Relaxed structures: PtPdGeSi

A uniaxial stress strained PtPdGeSi along [001]. Positive strain is tensile. Indices refer to the conventional cell of the ordered crystal (Pmn21). The atoms and the rest of the lattice relaxed, so that the only stress is the imposed one.

PtPdGeSi (Pmn21), -1% uniaxial strain along [001], relaxed in PBEsol (VASP):
{"group": "Pmn2_1", "cell": {"a": 3.587, "b": 5.712, "c": 5.989}, "sites": [["Ge", "2a", 0, 0.9368, 0.4156], ["Pd", "2a", 0, 0.2619, 0.6903], ["Pt", "2a", 0, 0.7384, 0.8093], ["Si", "2a", 0, 0.4294, 0.0848]]}

PtPdGeSi (Pmn21), +1% uniaxial strain along [001], relaxed in PBEsol (VASP):
{"group": "Pmn2_1", "cell": {"a": 3.551, "b": 5.688, "c": 6.11}, "sites": [["Ge", "2a", 0, 0.9364, 0.4188], ["Pd", "2a", 0, 0.2606, 0.6903], ["Pt", "2a", 0, 0.7376, 0.8086], ["Si", "2a", 0, 0.4305, 0.0822]]}

PtPdGeSi (Pmn21), +2% uniaxial strain along [001], relaxed in PBEsol (VASP):
{"group": "Pmn2_1", "cell": {"a": 3.534, "b": 5.675, "c": 6.17}, "sites": [["Ge", "2a", 0, 0.9361, 0.4202], ["Pd", "2a", 0, 0.2598, 0.6903], ["Pt", "2a", 0, 0.7371, 0.8083], ["Si", "2a", 0, 0.431, 0.0812]]}

PtPdGeSi (Pmn21), +2% uniaxial strain along [001], other dimensions held, relaxed in PBEsol (VASP):
{"group": "Pmn2_1", "cell": {"a": 3.568, "b": 5.702, "c": 6.17}, "sites": [["Ge", "2a", 0, 0.9373, 0.419], ["Pd", "2a", 0, 0.259, 0.6907], ["Pt", "2a", 0, 0.7357, 0.8078], ["Si", "2a", 0, 0.4318, 0.0824]]}
